Relaxed structures: Nb3Al2C

In Nb3Al2C, one C atom in 4 was replaced by O or P. All runs used one cell of 24 atoms, in which the atoms and the lattice relaxed.

Nb3Al2C (P4132), relaxed in MS-PBEl (VASP):
{"group": "P4_132", "cell": {"a": 7.092}, "sites": [["Al", "8c", 0.0696, 0.0696, 0.0696], ["C", "4a", 0.125, 0.625, 0.875], ["Nb", "12d", 0.0449, 0.875, 0.7051]]}

O substituting for C in Nb3Al2C (P4132), 1 in 4, relaxed in r2SCAN (VASP):
{"group": "R32", "cell": {"a": 9.992, "c": 12.293}, "sites": [["Al", "6c", 0, 0, 0.304], ["Al", "18f", 0.0471, 0.5945, 0.3985], ["C", "9e", 0, 0.2513, 0.5], ["Nb", "9d", 0, 0.4206, 0], ["Nb", "9e", 0, 0.83, 0.5], ["Nb", "18f", 0.0564, 0.1937, 0.1144], ["O", "3a", 0, 0, 0]]}

O substituting for C in Nb3Al2C (P4132), 1 in 4, relaxed in PBEsol (VASP):
{"group": "R32", "cell": {"a": 9.936, "c": 12.219}, "sites": [["Al", "6c", 0, 0, 0.3049], ["Al", "18f", 0.0468, 0.5935, 0.3982], ["C", "9e", 0, 0.2512, 0.5], ["Nb", "9d", 0, 0.4205, 0], ["Nb", "9e", 0, 0.8301, 0.5], ["Nb", "18f", 0.056, 0.1937, 0.1137], ["O", "3a", 0, 0, 0]]}

O substituting for C in Nb3Al2C (P4132), 1 in 4, relaxed in MS-PBEl (VASP):
{"group": "R32", "cell": {"a": 9.997, "c": 12.292}, "sites": [["Al", "6c", 0, 0, 0.3047], ["Al", "18f", 0.0467, 0.5935, 0.3983], ["C", "9e", 0, 0.251, 0.5], ["Nb", "9d", 0, 0.4206, 0], ["Nb", "9e", 0, 0.8301, 0.5], ["Nb", "18f", 0.0562, 0.1942, 0.1142], ["O", "3a", 0, 0, 0]]}

P substituting for C in Nb3Al2C (P4132), 1 in 4, relaxed in r2SCAN (VASP):
{"group": "R32", "cell": {"a": 10.161, "c": 12.434}, "sites": [["Al", "6c", 0, 0, 0.3043], ["Al", "18f", 0.0458, 0.5934, 0.3985], ["C", "9e", 0, 0.2413, 0.5], ["Nb", "9d", 0, 0.4202, 0], ["Nb", "9e", 0, 0.8301, 0.5], ["Nb", "18f", 0.0545, 0.2043, 0.1232], ["P", "3a", 0, 0, 0]]}

P substituting for C in Nb3Al2C (P4132), 1 in 4, relaxed in PBEsol (VASP):
{"group": "R32", "cell": {"a": 10.106, "c": 12.357}, "sites": [["Al", "6c", 0, 0, 0.3053], ["Al", "18f", 0.0448, 0.5919, 0.398], ["C", "9e", 0, 0.241, 0.5], ["Nb", "9d", 0, 0.4201, 0], ["Nb", "9e", 0, 0.8299, 0.5], ["Nb", "18f", 0.0545, 0.2044, 0.1234], ["P", "3a", 0, 0, 0]]}

P substituting for C in Nb3Al2C (P4132), 1 in 4, relaxed in MS-PBEl (VASP):
{"group": "R32", "cell": {"a": 10.164, "c": 12.432}, "sites": [["Al", "6c", 0, 0, 0.3051], ["Al", "18f", 0.0448, 0.592, 0.398], ["C", "9e", 0, 0.241, 0.5], ["Nb", "9d", 0, 0.4199, 0], ["Nb", "9e", 0, 0.8301, 0.5], ["Nb", "18f", 0.0546, 0.2046, 0.1233], ["P", "3a", 0, 0, 0]]}
